Relaxed structures: HgTe

Films of HgTe with (10-10) faces were cut to different thicknesses. Each has the bulk's composition, and bare surfaces. The in-plane lattice was held at the bulk's, and all atoms relaxed.

The (10-10) surface of HgTe (P3121), 6.8 Å film, relaxed in PBE (Quantum ESPRESSO):
10
Lattice="4.7421 0 0 0 10.4197 0 0 0 18.5062" pbc="T T F"
Te 1.437 1.504 7.014
Te 3.719 5.137 7.141
Hg 3.712 0.019 7.417
Hg 1.435 6.139 8.484
Hg 3.764 3.473 9.253
Te 0.252 8.683 9.253
Hg 1.435 0.807 10.022
Hg 3.712 6.927 11.089
Te 3.719 1.81 11.365
Te 1.437 5.443 11.493

The (10-10) surface of HgTe (P3121), 10.9 Å film, relaxed in PBE (Quantum ESPRESSO):
16
Lattice="4.7421 0 0 0 10.4197 0 0 0 22.5798" pbc="T T F"
Te 2.266 1.132 6.078
Te 3.431 5.355 6.941
Hg 4.643 10.409 7.07
Hg 1.251 6.553 8.08
Hg 3.027 2.932 8.275
Te 4.594 8.617 9.316
Hg 1.55 0.109 10.364
Te 3.404 2.034 10.868
Te 1.033 4.912 11.712
Hg 3.921 6.837 12.216
Te 2.223 8.75 13.264
Hg 0.656 4.015 14.304
Hg 3.622 0.393 14.5
Hg 2.272 6.957 15.509
Te 1.06 1.592 15.639
Te 4.637 5.814 16.502

The (10-10) surface of HgTe (P3121), 14.9 Å film, relaxed in PBE (Quantum ESPRESSO):
22
Lattice="4.7421 0 0 0 10.4197 0 0 0 26.6533" pbc="T T F"
Te 2.372 1.03 6.038
Te 3.389 5.251 6.854
Hg 0.014 10.335 7.057
Hg 1.145 6.374 7.993
Hg 3.054 2.835 8.245
Te 4.683 8.556 9.293
Hg 1.76 10.252 10.487
Te 3.459 1.927 10.829
Te 1.109 5.225 11.275
Hg 3.829 6.81 12.211
Hg 1.269 3.473 13.327
Te 2.179 8.683 13.327
Hg 3.829 0.137 14.442
Te 1.109 1.722 15.379
Te 3.459 5.019 15.824
Hg 1.76 7.114 16.166
Te 4.683 8.81 17.36
Hg 3.054 4.111 18.408
Hg 1.145 0.572 18.66
Hg 0.014 7.031 19.596
Te 3.389 1.695 19.799
Te 2.372 5.916 20.616
